Relaxed structures: MnRhSi

The amount of Ni in MnRhSi was varied, by putting it in place of one Rh atom in cells of 24 and 12 atoms. In each cell the atoms and the lattice relaxed.

MnRhSi (Pnma), spin-polarized, relaxed in PBEsol:
{"group": "Pnma", "cell": {"a": 5.85, "b": 3.775, "c": 7.177}, "sites": [["Mn", "4c", 0.0326, 0.25, 0.816], ["Rh", "4c", 0.1614, 0.25, 0.4363], ["Si", "4c", 0.2417, 0.75, 0.6215]]}

Ni substituting for Rh in MnRhSi (Pnma), 12.5% Ni, spin-polarized, relaxed in PBEsol:
24
Lattice="-5.8296 -3.7419 -0.0062 5.8296 -3.7419 0.0062 0.0075 -3.7419 7.1441" pbc="T T T"
Rh 3.884 -2.806 0.437
Ni -2.054 -2.806 0.478
Si 1.458 -6.548 0.885
Si 1.525 -2.806 0.851
Mn -0.208 -4.605 1.272
Mn -0.208 -1.008 1.272
Mn -3.094 -4.66 2.232
Mn 2.735 -4.695 2.238
Si -1.387 -6.548 2.676
Si -1.421 -2.806 2.655
Rh 0.952 -6.548 3.14
Rh 0.95 -2.806 3.11
Rh -0.945 -8.425 4.018
Rh -0.945 -4.671 4.018
Si 1.406 -8.418 4.46
Si 1.406 -4.678 4.46
Mn -2.705 -6.548 4.889
Mn 3.118 -6.548 4.913
Mn 0.19 -10.29 5.823
Mn 0.167 -6.548 5.912
Si -1.474 -8.349 6.297
Si -1.474 -4.747 6.297
Rh 2.023 -8.457 6.7
Rh -3.807 -8.382 6.694

Ni substituting for Rh in MnRhSi (Pnma), 25% Ni, spin-polarized, relaxed in PBEsol:
12
Lattice="0 -3.7009 0 -5.8262 0 -0.0098 -0.0119 0 -7.1146" pbc="T T T"
Ni -2.029 -2.776 -6.677
Si -4.341 -2.776 -6.247
Mn -0.242 -0.925 -5.874
Mn -3.085 -0.925 -4.897
Si -1.418 -2.776 -4.501
Rh -4.893 -2.776 -4.011
Rh -0.957 -0.925 -3.114
Si -4.431 -0.925 -2.668
Mn -2.708 -2.776 -2.24
Mn -5.666 -2.776 -1.244
Si -1.476 -0.925 -0.837
Rh -3.784 -0.925 -0.438
